Magnetic moments of Ba3Fe2WO9 (P63mc)

The starting structure is Materials Project mp-1228376.

Method
VASP relaxed the atoms and the lattice in PBE+U, with PBE PAW potentials (O, Fe_pv, Ba_sv_GW, W_sv), a 520 eV cutoff, Gaussian smearing of 0.05 eV, U = 5.3 eV on Fe d, U = 6.2 eV on W d and 5×5×2 k-points along the computed cell's own vectors. r2SCAN was run once at that geometry, with no U, from the same starting spins. The spins are collinear and spin–orbit coupling is left out, so no moment has an orbital part. An atom's moment is the part within a sphere round it, so the atoms' moments needn't add up to the cell's. In a test, such moments on V to Ni lay typically 0.2 to 0.4 μB from measured ordered moments. In a test, a search of spin orders like the one below ended with antiparallel spins for three in four known antiferromagnets, and with parallel ones for seven in eight ferromagnets.

Computing times, on virtual CPUs of a shared Intel Xeon server
Method | k-points | Work | Runs | Total CPU time
PBE+U (VASP) | 5×5×2 | 1 cell of 30 atoms, relaxed | 6 | 5.9 h
r2SCAN (VASP) | 5×5×2 | 1 cell of 30 atoms, fixed geometry | 1 | 94 min
A total includes any relaxation, mostly from another method's geometry, and further runs for band edges, spin states, other properties or references, whose cells and meshes can differ.

The PBE+U formation energy is against the pure elements, each relaxed by the same method but with no U on Fe or W. It includes the fitted corrections of Wang et al. (2021) that the Materials Project uses: −0.687 eV for each O, −2.256 eV for each Fe and −4.438 eV for each W. In a test on known compounds, such values lay typically 0.05 eV per atom from measured enthalpies, and over 0.18 in one case of ten. It doesn't show whether the crystal is stable against other compounds.

Structure
The crystal is hexagonal, P63mc (No. 186), with a = 5.828 Å, c = 14.327 Å. These and the sites are of the conventional cell, and the computed one has 30 atoms.

Element | Site | Position | Spin moment in PBE+U (μB) | Spin moment in r2SCAN (μB)
O | 6c | 0.0297, 0.5149, 0.2548 | −0.05 | −0.06
O | 6c | 0.1714, 0.3428, 0.4148 | 0.04 | 0.05
O | 6c | 0.1650, 0.3301, 0.0799 | −0.01 | −0.01
Fe | 2a | 0, 0, 0.0076 | 4.22 | 4.00
Fe | 2b | 1/3, 2/3, 0.1437 | −4.16 | −3.92
Ba | 2a | 0, 0, 0.2460 | 0.00 | 0.00
Ba | 2b | 2/3, 1/3, 0.4126 | 0.00 | 0.00
Ba | 2b | 2/3, 1/3, 0.0998 | 0.00 | 0.00
W | 2b | 1/3, 2/3, 0.3418 | 0.02 | 0.01

Results
Net spin moment of the 30-atom cell: PBE+U gives 0.00 μB, r2SCAN gives 0.00 μB
Formation energy: PBE+U gives −2.587 eV/atom
Volume: PBE+U gives 14.05 Å³ per atom

In PBE+U the state given has antiparallel spins that cancel, and a gap at the computed k-points. Its spins started with sizes of 5 μB on Fe. The crystal was first relaxed from a start with parallel spins, and two other patterns of signs were then tried at that geometry. The lower lay 183 meV per atom of Fe below the first state, so it was relaxed in its turn and is the one given. The first had parallel spins, with a net moment of 20.00 μB for this cell. An order that wasn't tried may lie lower. The relaxation kept the symmetry of the atoms and their starting spins. Any distortions of under 0.02 Å were then averaged out.